EuNd2Tl3In2 (Cmcm)

The starting structure is that of Nd3Tl5 (Cmcm), with the Nd on one of its sites replaced by Eu, and the Tl on one of its sites replaced by In.

Method
VASP relaxed the atoms and the lattice in PBE+U, with PBE PAW potentials (In_d, Nd_3, Eu, Tl_d), a 520 eV cutoff, Gaussian smearing of 0.1 eV, U = 6 eV on Eu f and 4×4×3 k-points along the computed cell's own vectors. The spins are collinear and spin–orbit coupling is left out, so no moment has an orbital part. An atom's moment is the part within a sphere round it, so the atoms' moments needn't add up to the cell's. In a test, a search of spin orders like the one below ended with antiparallel spins for three in four known antiferromagnets, and with parallel ones for seven in eight ferromagnets.

Computing times, on virtual CPUs of a shared server
Method | k-points | Work | Runs | Total CPU time
PBE+U (VASP) | 4×4×3 | 1 cell of 16 atoms, relaxed | 9 | 20 h
A total includes any relaxation, mostly from another method's geometry, and further runs for band edges, spin states, other properties or references, whose cells and meshes can differ.

The 4f electrons of Nd are frozen in the core, as in Nd³⁺, so no computed moment includes theirs. By Hund's rules the free ion has 3.27 μB, from spin and orbit together, and a crystal's field can lower that. The PBE+U formation energy is against the pure elements, each relaxed by the same method, and has no fitted corrections. In a test on known compounds, such values lay typically 0.05 eV per atom from measured enthalpies, and over 0.18 in one case of ten. It doesn't show whether the crystal is stable against other compounds.

Structure
The crystal is orthorhombic (Cmcm). Its 16-atom cell in fractional coordinates:
a, b, c = 6.709, 6.709, 10.674 Å; α, β, γ = 90°, 90°, 77.93°
In 0.5071 0.0583 0.25
In 0.0583 0.5071 0.75
In 0.4929 0.9417 0.75
In 0.9417 0.4929 0.25
Nd 0.7919 0.7919 0.5
Nd 0.7919 0.7919 0
Nd 0.2081 0.2081 0.5
Nd 0.2081 0.2081 0
Eu 0.3978 0.6022 0.25
Eu 0.6022 0.3978 0.75
Tl 0.0052 0.9948 0.25
Tl 0.9948 0.0052 0.75
Tl 0.7054 0.2946 0.0418
Tl 0.2946 0.7054 0.9582
Tl 0.7054 0.2946 0.4582
Tl 0.2946 0.7054 0.5418

Spin moments in μB, without the 4f electrons of Nd, in the same order of atoms:
PBE+U: 0.00 0.00 0.00 0.00 0.00 0.00 0.00 0.00 6.75 −6.75 0.00 0.00 0.00 0.00 0.00 0.00

Results
Property | Method and value
Net spin moment of the 16-atom cell, without the 4f electrons of Nd | PBE+U gives 0.00 μB
Formation energy | PBE+U gives −0.404 eV/atom
Volume | PBE+U gives 29.36 Å³ per atom

In PBE+U the state given has antiparallel spins that cancel, and no gap or one of under 0.1 eV. Its spins started with sizes of 7 μB on Eu. The crystal was first relaxed from a start with parallel spins, and one other pattern of signs was then tried at that geometry. That lay 2 meV per atom of Eu below the first state, so it was relaxed in its turn and is the one given. The first had parallel spins, with a net moment of 14.38 μB for this cell. So small a difference leaves the true order open. The relaxation kept the symmetry of the atoms and their starting spins. Any distortions of under 0.02 Å were then averaged out.